Relaxed structures: PtPd2

One point defect at a time was put into PtPd2: Pd vacancy; Pt vacancy. The perfect cell has 27 atoms. Its lattice was held, and the atoms relaxed.

A neutral Pd vacancy in PtPd2 (I4/mmm), 27-atom cell, relaxed in PBE (VASP):
{"group": "I4mm", "cell": {"a": 8.365, "c": 11.863}, "sites": [["Pd", "2a", 0, 0, 0.8331], ["Pd", "8c", 0.1644, 0.1644, 0.3316], ["Pd", "8c", 0.1674, 0.1674, 0.6663], ["Pd", "8d", 0, 0.3266, 0.1665], ["Pd", "8d", 0, 0.3334, 0.8332], ["Pt", "2a", 0, 0, 0.4992], ["Pt", "8c", 0.1631, 0.1631, 0.0025], ["Pt", "8d", 0, 0.3335, 0.5002]]}

A neutral Pt vacancy in PtPd2 (I4/mmm), 27-atom cell, relaxed in PBE (VASP):
{"group": "I4/mmm", "cell": {"a": 8.365, "c": 11.863}, "sites": [["Pd", "4e", 0, 0, 0.1683], ["Pd", "16m", 0.164, 0.164, 0.338], ["Pd", "16n", 0, 0.3324, 0.1674], ["Pt", "8h", 0.1673, 0.1673, 0], ["Pt", "8j", 0, 0.3308, 0.5]]}
